Relaxed structures from a DFT study of Rh on Sn's site in SnO (P4/nmm)

They can include metastable forms and reference structures, such as a clean host or a free molecule. Learned potentials proposed many of the starting structures, and made any amorphous part.

A periodic cell (O24RhSn23, charge +2, net moment 1 μB), relaxed in HSE06:
48
Lattice="7.5891 -3.7946 4.7668 3.7946 7.5891 -4.7668 -3.7946 7.5891 4.7668" pbc="T T T"
Sn 2.837 2.93 -1.279
Sn 2.97 6.703 -1.238
Sn 2.99 10.225 -1.209
Sn 6.593 6.585 -1.134
O 2.929 4.761 -0.24
O 1.011 6.634 -0.194
O 1.065 10.355 -0.249
O 4.573 2.614 -0.051
O 1.009 2.884 -0.131
O 6.547 4.601 -0.014
O 8.482 6.578 -0.016
O 2.912 8.482 0.026
O 4.76 6.604 0.081
O 6.653 8.497 0.107
O 4.746 10.335 0.107
O 10.435 4.783 0.172
Sn 1.003 4.763 0.998
Sn 0.956 8.505 1.027
Sn 1.035 12.266 0.954
Sn 4.687 4.638 1.09
Sn 8.508 4.683 1.149
Sn 4.861 0.961 1.262
Sn 4.735 8.423 1.266
Rh 0.56 1.59 1.436
O 2.372 2.176 2.152
Sn 6.69 2.819 3.491
Sn -0.973 6.49 3.463
Sn 6.667 6.606 3.494
Sn 6.626 -1.028 3.616
Sn 2.811 6.707 3.584
Sn 2.878 10.35 3.615
Sn 6.794 10.519 3.708
Sn 2.768 2.756 3.941
O -0.801 4.592 4.425
O 4.674 2.827 4.636
O 2.703 4.723 4.631
O 6.642 4.7 4.645
O 6.644 0.928 4.665
O -2.665 6.525 4.683
O 4.747 6.624 4.662
O 6.722 8.48 4.676
O 0.733 6.824 4.759
O 2.899 8.515 4.847
O 4.804 10.41 4.756
Sn 4.809 0.87 5.848
Sn 0.864 4.791 5.836
Sn 4.795 4.77 5.799
Sn 4.851 8.513 5.834

A periodic cell (O24RhSn23, charge +1), relaxed in DD-RSH-CAM:
48
Lattice="7.5891 -3.7946 4.7668 3.7946 7.5891 -4.7668 -3.7946 7.5891 4.7668" pbc="T T T"
Sn 2.858 2.878 -1.077
Sn 2.843 6.633 -1.121
Sn 6.697 6.647 -1.113
Sn 2.835 10.428 -1.129
O 0.945 3 -0.007
O 6.697 4.744 0.004
O 10.282 4.722 -0.011
O 2.892 4.796 0.049
O 0.929 6.646 0.007
O 4.779 6.655 -0.031
O 2.85 8.519 -0.007
O 0.953 10.429 0.015
O 4.735 10.397 -0.023
O 2.891 12.287 0.016
O 0.957 14.093 0.003
O 8.493 2.782 0.053
O 4.774 2.901 0.058
O 8.525 6.679 0.082
Rh 0.942 0.958 0.269
Sn 4.783 4.783 1.127
Sn 0.957 8.539 1.113
Sn 4.757 8.536 1.106
Sn 4.725 0.96 1.163
Sn 8.549 4.737 1.162
Sn 0.949 4.757 1.155
Sn 0.969 12.328 1.158
Sn 2.845 2.845 3.612
Sn 6.624 -0.936 3.695
Sn 6.629 2.841 3.668
Sn -0.946 6.631 3.686
Sn 2.793 6.638 3.674
Sn 6.636 6.65 3.669
Sn 2.842 10.424 3.696
Sn 6.624 10.408 3.687
O -0.816 8.565 4.748
O 2.866 0.971 4.755
O 6.612 0.997 4.812
O 4.733 2.872 4.758
O 2.821 4.733 4.753
O 6.66 4.751 4.764
O 0.94 6.614 4.846
O 4.708 6.649 4.756
O 2.804 8.522 4.798
O 6.63 8.49 4.832
Sn 4.732 0.984 5.908
Sn 0.957 4.704 5.906
Sn 4.737 4.747 5.897
Sn 4.723 8.513 5.914

A periodic cell (O24RhSn23, net moment 1 μB), relaxed in DD-RSH-CAM:
48
Lattice="7.5891 -3.7946 4.7668 3.7946 7.5891 -4.7668 -3.7946 7.5891 4.7668" pbc="T T T"
Sn 2.868 2.92 -1.11
Sn 6.654 6.646 -1.112
Sn 2.857 6.664 -1.109
Sn 2.851 10.404 -1.11
O 8.539 2.817 0.035
O 4.747 2.877 0.018
O 0.942 2.958 0.008
O 10.402 4.737 -0.04
O 2.866 4.796 0.021
O 6.67 4.751 0.015
O 0.949 6.651 0.002
O 4.771 6.653 0.014
O 2.852 8.527 0.046
O 0.962 10.424 0.015
O 4.752 10.404 0.014
O 2.874 12.282 0.014
O 0.957 14.13 0.028
Rh 0.948 0.958 0.37
Sn 4.724 0.961 1.141
Sn 8.555 4.746 1.148
Sn 4.763 4.764 1.14
Sn 0.941 8.537 1.146
Sn 0.947 4.763 1.152
Sn 4.761 8.536 1.15
Sn 0.964 12.319 1.164
Sn 2.832 2.829 3.631
Sn 6.614 -0.881 3.657
Sn 6.636 2.863 3.651
Sn -0.931 6.576 3.66
Sn 2.826 6.648 3.664
Sn 6.636 6.631 3.673
Sn 2.851 10.431 3.675
Sn 6.618 10.359 3.67
O 2.824 4.728 4.741
O -0.925 8.558 4.724
O 4.743 -0.925 4.796
O 2.86 0.952 4.783
O 6.62 0.995 4.786
O 4.719 2.861 4.753
O 6.628 4.746 4.788
O 0.937 6.632 4.798
O 4.72 6.637 4.78
O 2.821 8.539 4.803
O 6.633 8.496 4.816
Sn 4.736 0.975 5.906
Sn 0.965 4.722 5.899
Sn 4.719 4.738 5.886
Sn 4.727 8.522 5.917

A periodic cell (O24RhSn23, charge -1), relaxed in DD-RSH-CAM:
48
Lattice="7.5891 -3.7946 4.7668 3.7946 7.5891 -4.7668 -3.7946 7.5891 4.7668" pbc="T T T"
Sn 2.874 2.863 -1.092
Sn 2.859 6.64 -1.118
Sn 6.689 6.653 -1.123
Sn 2.849 10.432 -1.125
O 4.798 2.903 0.041
O 0.972 2.988 -0.024
O 10.307 4.72 -0.024
O 2.893 4.785 0.037
O 6.692 4.774 0.001
O 0.965 6.644 0.012
O 4.781 6.66 -0.019
O 2.852 8.53 0.004
O 0.968 10.449 0.013
O 4.754 10.398 -0.016
O 0.954 14.084 -0.024
O 8.51 2.807 0.058
Rh 0.966 0.949 0.228
Sn 0.963 4.743 1.148
Sn 4.789 4.776 1.13
Sn 0.96 8.543 1.131
Sn 4.763 8.54 1.124
Sn 4.75 0.954 1.161
Sn 8.567 4.754 1.164
Sn 0.973 12.339 1.159
Sn 2.844 2.825 3.607
Sn 6.66 2.846 3.648
Sn 6.656 -0.949 3.667
Sn -0.934 6.643 3.672
Sn 2.82 6.636 3.654
Sn 6.641 6.651 3.673
Sn 2.861 10.436 3.677
Sn 6.63 10.411 3.683
O 4.744 2.857 4.729
O 2.833 4.708 4.727
O -0.785 8.562 4.746
O 4.756 -0.904 4.81
O 2.863 0.962 4.771
O 6.639 0.987 4.786
O -0.901 4.711 4.784
O 6.656 4.757 4.776
O 0.976 6.613 4.82
O 4.713 6.624 4.763
O 2.823 8.526 4.774
O 6.611 8.499 4.832
Sn 4.758 0.979 5.894
Sn 0.971 4.715 5.891
Sn 4.727 4.729 5.879
Sn 4.718 8.515 5.916

A periodic cell (O24RhSn23, charge +3), relaxed in DD-RSH-CAM:
48
Lattice="7.5891 -3.7946 4.7668 3.7946 7.5891 -4.7668 -3.7946 7.5891 4.7668" pbc="T T T"
Sn 2.865 3.003 -1.228
Sn 2.911 6.668 -1.202
Sn 2.94 10.239 -1.248
Sn 6.611 6.583 -1.136
O 1.031 10.378 -0.192
O 1.034 2.869 -0.11
O 2.921 4.793 -0.144
O 0.954 6.64 -0.115
O 4.594 2.661 -0.043
O 8.567 2.856 0.015
O 6.568 4.626 -0.018
O 4.769 6.63 0.035
O 8.472 6.569 -0.029
O 2.87 8.502 -0.029
O 4.75 10.297 -0.001
O 6.687 8.502 0.077
O 10.445 4.784 0.177
Sn 0.971 4.744 1.032
Sn 0.948 8.53 1.011
Sn 1.013 12.24 0.961
Sn 4.725 4.684 1.094
Sn 8.533 4.716 1.129
Sn 4.871 0.965 1.218
Sn 4.726 8.446 1.183
Rh 0.638 1.601 1.41
O 2.46 2.177 2.106
Sn 6.678 2.818 3.544
Sn -0.968 6.427 3.483
Sn 6.644 6.623 3.54
Sn 6.649 -1.047 3.628
Sn 2.812 6.69 3.576
Sn 2.887 10.389 3.625
Sn 6.785 10.52 3.739
Sn 2.807 2.753 3.9
O -0.801 4.551 4.466
O 2.719 4.694 4.631
O 6.636 0.906 4.666
O 4.703 2.835 4.658
O 6.658 4.734 4.675
O -2.685 6.429 4.656
O 4.718 6.603 4.656
O 6.679 8.461 4.719
O 0.737 6.793 4.762
O 2.887 8.538 4.774
Sn 4.811 0.846 5.83
Sn 0.882 4.748 5.807
Sn 4.79 4.771 5.801
Sn 4.805 8.515 5.826

A periodic cell (O24RhSn23, charge +2, net moment 1 μB), relaxed in DD-RSH-CAM:
48
Lattice="7.5891 -3.7946 4.7668 3.7946 7.5891 -4.7668 -3.7946 7.5891 4.7668" pbc="T T T"
Sn 2.84 2.937 -1.235
Sn 2.966 6.692 -1.215
Sn 2.972 10.236 -1.18
Sn 6.608 6.587 -1.123
O 2.934 4.768 -0.218
O 1.008 6.628 -0.195
O 1.054 10.355 -0.227
O 0.989 2.924 -0.124
O 4.601 2.634 -0.049
O 6.564 4.619 -0.022
O 8.491 6.592 -0.016
O 2.907 8.475 0.022
O 4.77 6.607 0.068
O 6.652 8.503 0.092
O 4.748 10.322 0.096
O 10.432 4.792 0.152
Sn 0.989 4.782 0.982
Sn 0.959 8.499 1.015
Sn 1.011 12.251 0.963
Sn 4.708 4.65 1.072
Sn 8.524 4.693 1.133
Sn 4.894 0.961 1.229
Sn 4.734 8.422 1.24
Rh 0.575 1.59 1.408
O 2.36 2.196 2.141
Sn 6.683 2.82 3.504
Sn -0.975 6.474 3.501
Sn 6.661 6.602 3.513
Sn 6.626 -1.014 3.626
Sn 2.821 6.688 3.586
Sn 2.9 10.367 3.624
Sn 6.785 10.515 3.721
Sn 2.763 2.754 3.928
O -0.803 4.591 4.466
O 4.662 2.833 4.625
O 2.691 4.706 4.62
O 6.628 0.947 4.666
O 6.641 4.689 4.654
O -2.695 6.474 4.68
O 4.739 6.603 4.664
O 6.699 8.463 4.683
O 0.76 6.81 4.758
O 2.91 8.515 4.824
O 4.807 10.412 4.771
Sn 4.8 0.883 5.828
Sn 0.878 4.783 5.828
Sn 4.796 4.757 5.789
Sn 4.845 8.502 5.82
